Relaxed structures: VPd3

In VPd3, one Pd atom in 24 was replaced by Er or Lu. All runs used one cell of 32 atoms, in which the atoms and the lattice relaxed.

Lu substituting for Pd in VPd3 (Pm-3m), 1 in 24, spin-polarized, relaxed in PBEsol:
{"group": "P4/mmm", "cell": {"a": 7.777, "c": 7.651}, "sites": [["Lu", "1a", 0, 0, 0], ["Pd", "1b", 0, 0, 0.5], ["Pd", "1c", 0.5, 0.5, 0], ["Pd", "1d", 0.5, 0.5, 0.5], ["Pd", "2e", 0, 0.5, 0.5], ["Pd", "2f", 0, 0.5, 0], ["Pd", "8s", 0, 0.2534, 0.2504], ["Pd", "8t", 0.2501, 0.5, 0.2527], ["V", "4j", 0.2654, 0.2654, 0], ["V", "4k", 0.2484, 0.2484, 0.5]]}

Lu substituting for Pd in VPd3 (Pm-3m), 1 in 24, spin-polarized, relaxed in r2SCAN:
{"group": "P4/mmm", "cell": {"a": 7.871, "c": 7.736}, "sites": [["Lu", "1a", 0, 0, 0], ["Pd", "1b", 0, 0, 0.5], ["Pd", "1c", 0.5, 0.5, 0], ["Pd", "1d", 0.5, 0.5, 0.5], ["Pd", "2e", 0, 0.5, 0.5], ["Pd", "2f", 0, 0.5, 0], ["Pd", "8s", 0, 0.2533, 0.2482], ["Pd", "8t", 0.2504, 0.5, 0.2527], ["V", "4j", 0.2662, 0.2662, 0], ["V", "4k", 0.2485, 0.2485, 0.5]]}

Lu substituting for Pd in VPd3 (Pm-3m), 1 in 24, spin-polarized, relaxed in HSE06 (doubtful):
{"group": "P4/mmm", "cell": {"a": 7.932, "c": 7.712}, "sites": [["Lu", "1a", 0, 0, 0], ["Pd", "1b", 0, 0, 0.5], ["Pd", "1c", 0.5, 0.5, 0], ["Pd", "1d", 0.5, 0.5, 0.5], ["Pd", "2e", 0, 0.5, 0.5], ["Pd", "2f", 0, 0.5, 0], ["Pd", "8s", 0, 0.2529, 0.2479], ["Pd", "8t", 0.2496, 0.5, 0.2532], ["V", "4j", 0.268, 0.268, 0], ["V", "4k", 0.2497, 0.2497, 0.5]]}
